Relaxed structures: Ti2SnCN2

One point defect at a time was put into Ti2SnCN2: N vacancy (next to 6 Ti); Sn-on-Ti antisite (next to 6 N). The perfect cell has 24 atoms. Its lattice was held, and the atoms relaxed.

A neutral N vacancy (next to 6 Ti) in Ti2SnCN2 (P3m1), 24-atom cell, relaxed in PBEsol (GPAW):
{"group": "P3m1", "cell": {"a": 6.189, "c": 7.691}, "sites": [["C", "1c", "2/3", "1/3", 0.1464], ["C", "3d", 0.1653, 0.3306, 0.1525], ["N", "1b", "1/3", "2/3", 0.5322], ["N", "3d", 0.3299, 0.1649, 0.5241], ["N", "3d", 0.5005, 0.0011, 0.8323], ["Sn", "1a", 0, 0, 0.3266], ["Sn", "3d", 0.5002, 0.0004, 0.3211], ["Ti", "1b", "1/3", "2/3", 0.9805], ["Ti", "1c", "2/3", "1/3", 0.6874], ["Ti", "3d", 0.1744, 0.3489, 0.6822], ["Ti", "3d", 0.3463, 0.1732, 0.9863]]}

A neutral Sn-on-Ti antisite (next to 6 N) in Ti2SnCN2 (P3m1), 24-atom cell, relaxed in PBEsol (GPAW):
{"group": "P3m1", "cell": {"a": 6.189, "c": 7.691}, "sites": [["C", "1a", 0, 0, 0.1583], ["C", "3d", 0.5001, 0.0002, 0.1544], ["N", "1b", "1/3", "2/3", 0.8338], ["N", "1c", "2/3", "1/3", 0.5193], ["N", "3d", 0.1714, 0.3428, 0.5184], ["N", "3d", 0.3339, 0.167, 0.8329], ["Sn", "1a", 0, 0, 0.6669], ["Sn", "1b", "1/3", "2/3", 0.3213], ["Sn", "3d", 0.336, 0.168, 0.3215], ["Ti", "1c", "2/3", "1/3", 0.9859], ["Ti", "3d", 0.0012, 0.5006, 0.6923], ["Ti", "3d", 0.17, 0.34, 0.9853]]}
